NaCu4SO3 (P3m1)

NaCu4SO3 was built from NaCu4S4 (P-3m1) by replacing 75% of the S by O in an ordered pattern.

We optimised the atoms and lattice with plane-wave PBE in VASP, keeping the symmetry. For comparison we relaxed it with the machine-learned potential MACE-MPA-0.

Computing times, on virtual CPUs of a shared server
Method | k-points | One run
PBE (VASP) | 10×10×3 | not given
SCAN (GPAW) | 10×10×3 | 6.8 min on 4 CPUs
MACE-MPA-0 | n/a | under 1 s on 1 CPU
One run is the wall time to compute the 9-atom cell from scratch, at fixed geometry with those k-points, plus any analysis of its bands, orbitals and charges, which differs between methods.

A machine-learned potential finds that this structure, once disturbed, distorts and gains at least 81 meV per atom. The density of states is a broadened average over interpolated bands, and can be 20% or more from the value at the Fermi level itself. The formation energy's elemental references include the S8 molecule.

data_NaCu4SO3
_symmetry_space_group_name_H-M 'P3m1'
_symmetry_Int_Tables_number 156
_cell_length_a 3.472
_cell_length_b 3.472
_cell_length_c 11.125
_cell_angle_alpha 90
_cell_angle_beta 90
_cell_angle_gamma 120
loop_
_atom_site_label
_atom_site_fract_x
_atom_site_fract_y
_atom_site_fract_z
Na1 0 0 0.5011
O1 0 0 0.9241
S1 0 0 0.073
O2 0.6667 0.3333 0.6526
O3 0.3333 0.6667 0.3506
Cu1 0.6667 0.3333 0.8374
Cu2 0.3333 0.6667 0.1587
Cu3 0.3333 0.6667 0.688
Cu4 0.6667 0.3333 0.3146

Property | Method and value
Formation energy (eV/atom) | PBE gives −0.443, MACE-MPA-0 gives −0.530
Volume per atom (Å³) | PBE gives 12.90, MACE-MPA-0 gives 12.71
Bulk modulus (GPa) | MACE-MPA-0 gives 67
Density of states within 0.4 eV of E_F (states/eV per atom) | PBE gives 0.37

It has no band gap in PBE, and the states at the Fermi level are mainly Cu d and O p.

At 0 K, MACE-MPA-0 finds a vibration that is very soft or unstable.